Relaxed structures from a DFT study of S on Se's site in WSe2 (P63/mmc)

They can include metastable forms and reference structures, such as a clean host or a free molecule. Learned potentials proposed many of the starting structures, and made any amorphous part.

A periodic cell (SSe35W18), relaxed in r2SCAN+rVV10:
54
Lattice="9.9001 0 0 4.95 8.5737 0 0 0 13.1509" pbc="T T T"
Se 1.655 0.951 1.626
Se 4.954 0.952 1.628
Se 8.253 0.952 1.627
Se 3.303 3.81 1.628
Se 6.604 3.81 1.628
Se 9.904 3.811 1.627
Se 4.953 6.668 1.628
Se 8.254 6.667 1.628
Se 11.554 6.668 1.628
W 3.297 1.898 3.288
W 6.598 1.898 3.288
W 9.897 1.898 3.285
W 4.947 4.756 3.288
W 8.248 4.756 3.288
W 11.547 4.756 3.288
W 6.597 7.614 3.287
W 9.898 7.614 3.287
W 13.197 7.615 3.288
Se 1.652 0.952 4.947
Se 4.954 0.951 4.947
Se 8.256 0.953 4.948
Se 3.304 3.809 4.947
Se 6.604 3.809 4.947
Se 9.904 3.807 4.948
Se 4.954 6.668 4.947
Se 8.254 6.667 4.947
Se 11.554 6.667 4.948
Se 3.284 1.9 8.193
Se 6.611 1.901 8.193
Se 8.257 4.745 8.194
Se 11.541 4.747 8.193
Se 4.948 4.759 8.191
Se 6.592 7.631 8.194
Se 9.898 7.617 8.186
Se 13.205 7.629 8.193
S 9.898 1.899 8.362
W 4.955 0.953 9.847
W 8.256 6.67 9.846
W 11.554 6.67 9.846
W 1.632 0.968 9.861
W 8.276 0.965 9.859
W 3.305 3.812 9.851
W 6.605 3.812 9.852
W 9.906 3.783 9.86
W 4.955 6.669 9.852
Se 3.299 1.9 11.509
Se 6.598 1.899 11.509
Se 4.948 4.758 11.512
Se 8.251 4.758 11.509
Se 11.547 4.758 11.508
Se 6.6 7.617 11.509
Se 9.899 7.615 11.506
Se 13.197 7.616 11.509
Se 9.897 1.899 11.555

A periodic cell (SSe75W38), relaxed in r2SCAN+rVV10:
114
Lattice="-11.5501 -8.5737 0 -13.2001 5.7158 0 -6.6001 0 -13.1509" pbc="T T T"
Se -16.5 -7.622 -11.53
Se -24.75 -4.763 -11.528
Se -21.45 -4.764 -11.528
Se -18.15 -4.764 -11.529
Se -14.851 -4.764 -11.528
Se -26.401 -1.906 -11.529
Se -23.1 -1.906 -11.529
Se -19.8 -1.907 -11.529
Se -16.501 -1.907 -11.528
Se -13.201 -1.906 -11.528
Se -9.9 -1.905 -11.528
Se -24.751 0.952 -11.529
Se -21.451 0.952 -11.529
Se -18.151 0.952 -11.529
Se -14.851 0.952 -11.527
Se -11.549 0.952 -11.527
Se -8.25 0.952 -11.529
Se -19.801 3.811 -11.528
Se -16.501 3.81 -11.528
W -18.149 -6.668 -9.865
W -14.851 -6.669 -9.863
W -26.4 -3.81 -9.863
W -23.099 -3.81 -9.863
W -19.798 -3.811 -9.863
W -16.5 -3.811 -9.863
W -13.2 -3.811 -9.864
W -24.749 -0.952 -9.864
W -21.449 -0.952 -9.864
W -18.15 -0.952 -9.864
W -14.85 -0.953 -9.863
W -11.55 -0.953 -9.863
W -8.249 -0.951 -9.863
W -23.099 1.906 -9.864
W -19.8 1.906 -9.864
W -16.5 1.906 -9.863
W -13.199 1.906 -9.863
W -9.898 1.905 -9.862
W -18.15 4.765 -9.863
Se -16.503 -7.62 -8.196
Se -21.449 -4.764 -8.198
Se -18.15 -4.767 -8.196
Se -14.85 -4.764 -8.198
Se -11.55 -4.764 -8.199
Se -26.401 -1.905 -8.199
Se -23.1 -1.906 -8.199
Se -19.8 -1.906 -8.199
Se -16.501 -1.906 -8.198
Se -13.2 -1.906 -8.198
Se -9.9 -1.906 -8.198
Se -21.45 0.952 -8.199
Se -18.15 0.952 -8.199
Se -14.85 0.952 -8.199
Se -11.55 0.952 -8.198
Se -8.247 0.954 -8.196
Se -19.8 3.811 -8.199
Se -16.501 3.811 -8.199
Se -13.2 3.81 -8.199
Se -14.87 -6.669 -4.958
Se -11.554 -6.668 -4.963
Se -23.098 -3.812 -4.963
Se -19.791 -3.827 -4.958
Se -16.511 -3.827 -4.958
Se -13.204 -3.812 -4.963
Se -9.899 -3.807 -4.964
Se -21.45 -0.956 -4.964
Se -18.151 -0.956 -4.964
Se -14.853 -0.956 -4.964
Se -11.548 -0.951 -4.964
Se -8.242 -0.935 -4.958
Se -4.96 -0.935 -4.958
Se -19.801 1.909 -4.963
Se -16.503 1.909 -4.965
Se -13.198 1.905 -4.964
Se -9.882 1.904 -4.958
Se -14.853 4.765 -4.964
S -18.151 -6.669 -4.792
W -13.207 -7.621 -3.299
W -21.45 -4.765 -3.294
W -18.152 -4.791 -3.284
W -14.854 -4.765 -3.294
W -11.552 -4.763 -3.299
W -8.25 -4.764 -3.3
W -23.102 -1.907 -3.3
W -19.8 -1.911 -3.299
W -16.504 -1.911 -3.299
W -13.201 -1.906 -3.3
W -9.898 -1.902 -3.299
W -6.602 -1.904 -3.295
W -18.152 0.952 -3.3
W -14.852 0.952 -3.301
W -11.546 0.952 -3.3
W -8.227 0.966 -3.284
W -4.975 0.966 -3.284
W -16.505 3.814 -3.299
W -13.201 3.81 -3.3
Se -14.852 -6.668 -1.63
Se -11.552 -6.668 -1.635
Se -23.102 -3.81 -1.633
Se -19.8 -3.812 -1.63
Se -16.501 -3.812 -1.63
Se -13.199 -3.809 -1.633
Se -9.899 -3.809 -1.636
Se -6.6 -3.812 -1.633
Se -21.45 -0.954 -1.636
Se -18.151 -0.954 -1.635
Se -14.852 -0.953 -1.636
Se -11.549 -0.951 -1.635
Se -8.25 -0.95 -1.63
Se -4.951 -0.951 -1.63
Se -16.501 1.907 -1.636
Se -13.2 1.905 -1.636
Se -9.899 1.905 -1.63
Se -6.601 1.906 -1.585
Se -14.852 4.764 -1.635

A periodic cell (SSe35W18), relaxed in HSE06:
54
Lattice="9.9001 0 0 4.95 8.5737 0 0 0 13.1509" pbc="T T T"
Se 1.654 0.95 1.636
Se 4.953 0.951 1.637
Se 8.252 0.951 1.636
Se 3.302 3.809 1.637
Se 6.603 3.809 1.637
Se 9.903 3.81 1.637
Se 4.952 6.667 1.637
Se 8.253 6.667 1.637
Se 11.553 6.667 1.637
W 3.297 1.898 3.288
W 6.599 1.898 3.288
W 9.898 1.899 3.285
W 4.948 4.757 3.288
W 8.249 4.756 3.288
W 11.548 4.756 3.288
W 6.598 7.615 3.287
W 9.898 7.614 3.287
W 13.198 7.615 3.288
Se 1.651 0.951 4.938
Se 4.953 0.95 4.938
Se 8.255 0.952 4.938
Se 3.303 3.808 4.938
Se 6.603 3.808 4.938
Se 9.903 3.806 4.938
Se 4.953 6.667 4.938
Se 8.253 6.666 4.938
Se 11.553 6.667 4.938
Se 3.285 1.901 8.203
Se 6.612 1.901 8.202
Se 8.258 4.746 8.203
Se 11.542 4.747 8.202
Se 4.949 4.76 8.2
Se 6.593 7.632 8.204
Se 9.899 7.618 8.195
Se 13.206 7.63 8.202
S 9.899 1.9 8.371
W 4.954 0.952 9.847
W 8.255 6.669 9.846
W 11.553 6.67 9.846
W 1.631 0.968 9.861
W 8.275 0.965 9.859
W 3.304 3.811 9.851
W 6.604 3.811 9.852
W 9.905 3.783 9.86
W 4.955 6.669 9.852
Se 3.3 1.901 11.499
Se 6.599 1.9 11.499
Se 9.898 1.9 11.546
Se 4.949 4.759 11.503
Se 8.252 4.758 11.499
Se 11.548 4.759 11.499
Se 6.601 7.618 11.5
Se 9.9 7.616 11.496
Se 13.198 7.617 11.499

A periodic cell (SSe35W18), relaxed in DD-RSH-CAM:
54
Lattice="9.9001 0 0 4.95 8.5737 0 0 0 13.1509" pbc="T T T"
Se 1.654 0.951 1.636
Se 4.953 0.952 1.637
Se 8.252 0.951 1.636
Se 3.302 3.809 1.637
Se 6.603 3.809 1.637
Se 9.903 3.81 1.636
Se 4.952 6.667 1.637
Se 8.253 6.667 1.637
Se 11.553 6.667 1.637
W 3.298 1.898 3.288
W 6.599 1.899 3.288
W 9.898 1.899 3.285
W 4.948 4.757 3.288
W 8.249 4.756 3.288
W 11.548 4.757 3.288
W 6.598 7.615 3.287
W 9.899 7.614 3.287
W 13.198 7.615 3.288
Se 1.651 0.951 4.938
Se 4.953 0.95 4.938
Se 8.255 0.952 4.938
Se 3.303 3.808 4.938
Se 6.604 3.808 4.938
Se 9.903 3.806 4.939
Se 4.953 6.667 4.938
Se 8.253 6.667 4.938
Se 11.553 6.667 4.939
Se 3.285 1.9 8.203
Se 6.612 1.901 8.202
Se 8.258 4.746 8.203
Se 11.541 4.747 8.202
Se 4.949 4.76 8.2
Se 6.593 7.632 8.203
Se 9.899 7.618 8.195
Se 13.206 7.629 8.202
S 9.899 1.9 8.371
W 4.954 0.952 9.847
W 8.255 6.669 9.846
W 11.553 6.67 9.846
W 1.631 0.968 9.861
W 8.275 0.965 9.859
W 3.304 3.811 9.851
W 6.604 3.811 9.852
W 9.905 3.783 9.86
W 4.954 6.669 9.852
Se 3.3 1.9 11.5
Se 6.599 1.9 11.499
Se 9.897 1.899 11.546
Se 4.949 4.759 11.503
Se 8.252 4.758 11.5
Se 11.548 4.759 11.499
Se 6.601 7.617 11.5
Se 9.9 7.616 11.496
Se 13.198 7.617 11.499
